Relaxed structures: Sn2Pb3Se2Te3

In Sn2Pb3Se2Te3, every Sn atom was replaced by Mn, Cu or Pt. Each began in the structure of Sn2Pb3Se2Te3, and the atoms and the lattice relaxed within its symmetry.

Sn2Pb3Se2Te3 (R3m), relaxed in SG4 (VASP):
{"group": "R3m", "cell": {"a": 4.4, "c": 53.854}, "sites": [["Pb", "3a", 0, 0, 0.4018], ["Pb", "3a", 0, 0, 0.7981], ["Pb", "3a", 0, 0, 0.9966], ["Se", "3a", 0, 0, 0.0998], ["Se", "3a", 0, 0, 0.2982], ["Sn", "3a", 0, 0, 0.2014], ["Sn", "3a", 0, 0, 0.6026], ["Te", "3a", 0, 0, 0.5009], ["Te", "3a", 0, 0, 0.699], ["Te", "3a", 0, 0, 0.9017]]}

Sn2Pb3Se2Te3 (R3m), relaxed in vdW-DF-cx (VASP):
{"group": "R3m", "cell": {"a": 4.43, "c": 54.217}, "sites": [["Pb", "3a", 0, 0, 0.0032], ["Pb", "3a", 0, 0, 0.2022], ["Pb", "3a", 0, 0, 0.5982], ["Se", "3a", 0, 0, 0.7015], ["Se", "3a", 0, 0, 0.9002], ["Sn", "3a", 0, 0, 0.3974], ["Sn", "3a", 0, 0, 0.7989], ["Te", "3a", 0, 0, 0.0983], ["Te", "3a", 0, 0, 0.3008], ["Te", "3a", 0, 0, 0.4994]]}

Sn2Pb3Se2Te3 (R3m), relaxed in revPBE0 (our DFT code):
{"group": "R3m", "cell": {"a": 4.493, "c": 55.1}, "sites": [["Pb", "3a", 0, 0, 0.0029], ["Pb", "3a", 0, 0, 0.2017], ["Pb", "3a", 0, 0, 0.5982], ["Se", "3a", 0, 0, 0.7017], ["Se", "3a", 0, 0, 0.9003], ["Sn", "3a", 0, 0, 0.3976], ["Sn", "3a", 0, 0, 0.7988], ["Te", "3a", 0, 0, 0.0986], ["Te", "3a", 0, 0, 0.3009], ["Te", "3a", 0, 0, 0.4994]]}

Mn2Pb3Se2Te3 (R3m), spin-polarized, not the ground state, relaxed in PBEsol (our DFT code):
{"group": "R3m", "cell": {"a": 4.211, "c": 52.965}, "sites": [["Mn", "3a", 0, 0, 0.401], ["Mn", "3a", 0, 0, 0.7951], ["Pb", "3a", 0, 0, 0.008], ["Pb", "3a", 0, 0, 0.1968], ["Pb", "3a", 0, 0, 0.598], ["Se", "3a", 0, 0, 0.7106], ["Se", "3a", 0, 0, 0.8976], ["Te", "3a", 0, 0, 0.0988], ["Te", "3a", 0, 0, 0.3035], ["Te", "3a", 0, 0, 0.4905]]}

Mn2Pb3Se2Te3 (R3m), spin-polarized, not the ground state, relaxed in r2SCAN+rVV10 (our DFT code):
{"group": "R3m", "cell": {"a": 4.274, "c": 53.317}, "sites": [["Mn", "3a", 0, 0, 0.2043], ["Mn", "3a", 0, 0, 0.5995], ["Pb", "3a", 0, 0, 0.4021], ["Pb", "3a", 0, 0, 0.8026], ["Pb", "3a", 0, 0, 0.9928], ["Se", "3a", 0, 0, 0.1019], ["Se", "3a", 0, 0, 0.2908], ["Te", "3a", 0, 0, 0.5078], ["Te", "3a", 0, 0, 0.6969], ["Te", "3a", 0, 0, 0.9012]]}

Mn2Pb3Se2Te3 (R3m), spin-polarized, not the ground state, relaxed in revPBE0 (our DFT code):
{"group": "R3m", "cell": {"a": 4.339, "c": 53.856}, "sites": [["Mn", "3a", 0, 0, 0.2042], ["Mn", "3a", 0, 0, 0.5998], ["Pb", "3a", 0, 0, 0.4022], ["Pb", "3a", 0, 0, 0.8024], ["Pb", "3a", 0, 0, 0.9934], ["Se", "3a", 0, 0, 0.1016], ["Se", "3a", 0, 0, 0.2914], ["Te", "3a", 0, 0, 0.5069], ["Te", "3a", 0, 0, 0.6971], ["Te", "3a", 0, 0, 0.901]]}

Cu2Pb3Se2Te3 (R3m), unstable to distortion according to a learned potential, relaxed in PBEsol (our DFT code):
{"group": "R3m", "cell": {"a": 4.084, "c": 52.508}, "sites": [["Cu", "3a", 0, 0, 0.402], ["Cu", "3a", 0, 0, 0.794], ["Pb", "3a", 0, 0, 0.012], ["Pb", "3a", 0, 0, 0.1941], ["Pb", "3a", 0, 0, 0.5987], ["Se", "3a", 0, 0, 0.7145], ["Se", "3a", 0, 0, 0.8958], ["Te", "3a", 0, 0, 0.0985], ["Te", "3a", 0, 0, 0.3052], ["Te", "3a", 0, 0, 0.4854]]}

Cu2Pb3Se2Te3 (R3m), unstable to distortion according to a learned potential, relaxed in r2SCAN+rVV10 (our DFT code):
{"group": "R3m", "cell": {"a": 4.137, "c": 52.583}, "sites": [["Cu", "3a", 0, 0, 0.4026], ["Cu", "3a", 0, 0, 0.7946], ["Pb", "3a", 0, 0, 0.0118], ["Pb", "3a", 0, 0, 0.1944], ["Pb", "3a", 0, 0, 0.5988], ["Se", "3a", 0, 0, 0.713], ["Se", "3a", 0, 0, 0.8956], ["Te", "3a", 0, 0, 0.0985], ["Te", "3a", 0, 0, 0.3044], ["Te", "3a", 0, 0, 0.4863]]}

Pt2Pb3Se2Te3 (R3m), relaxed in PBEsol (our DFT code):
{"group": "R3m", "cell": {"a": 4.153, "c": 51.691}, "sites": [["Pb", "3a", 0, 0, 0.0122], ["Pb", "3a", 0, 0, 0.1949], ["Pb", "3a", 0, 0, 0.5992], ["Pt", "3a", 0, 0, 0.4013], ["Pt", "3a", 0, 0, 0.7943], ["Se", "3a", 0, 0, 0.7154], ["Se", "3a", 0, 0, 0.8955], ["Te", "3a", 0, 0, 0.0976], ["Te", "3a", 0, 0, 0.3056], ["Te", "3a", 0, 0, 0.484]]}

Pt2Pb3Se2Te3 (R3m), relaxed in SG4 (VASP):
{"group": "R3m", "cell": {"a": 4.151, "c": 51.242}, "sites": [["Pb", "3a", 0, 0, 0.0127], ["Pb", "3a", 0, 0, 0.1945], ["Pb", "3a", 0, 0, 0.5992], ["Pt", "3a", 0, 0, 0.4012], ["Pt", "3a", 0, 0, 0.7941], ["Se", "3a", 0, 0, 0.7158], ["Se", "3a", 0, 0, 0.8954], ["Te", "3a", 0, 0, 0.0976], ["Te", "3a", 0, 0, 0.3058], ["Te", "3a", 0, 0, 0.4838]]}

Pt2Pb3Se2Te3 (R3m), relaxed in vdW-DF-cx (VASP):
{"group": "R3m", "cell": {"a": 4.186, "c": 51.319}, "sites": [["Pb", "3a", 0, 0, 0.0126], ["Pb", "3a", 0, 0, 0.1946], ["Pb", "3a", 0, 0, 0.5991], ["Pt", "3a", 0, 0, 0.4014], ["Pt", "3a", 0, 0, 0.7943], ["Se", "3a", 0, 0, 0.715], ["Se", "3a", 0, 0, 0.8955], ["Te", "3a", 0, 0, 0.0976], ["Te", "3a", 0, 0, 0.3055], ["Te", "3a", 0, 0, 0.4844]]}

Pt2Pb3Se2Te3 (R3m), relaxed in r2SCAN+rVV10 (our DFT code):
{"group": "R3m", "cell": {"a": 4.182, "c": 51.698}, "sites": [["Pb", "3a", 0, 0, 0.4006], ["Pb", "3a", 0, 0, 0.8052], ["Pb", "3a", 0, 0, 0.9875], ["Pt", "3a", 0, 0, 0.2056], ["Pt", "3a", 0, 0, 0.598], ["Se", "3a", 0, 0, 0.1048], ["Se", "3a", 0, 0, 0.2857], ["Te", "3a", 0, 0, 0.5155], ["Te", "3a", 0, 0, 0.6949], ["Te", "3a", 0, 0, 0.9022]]}
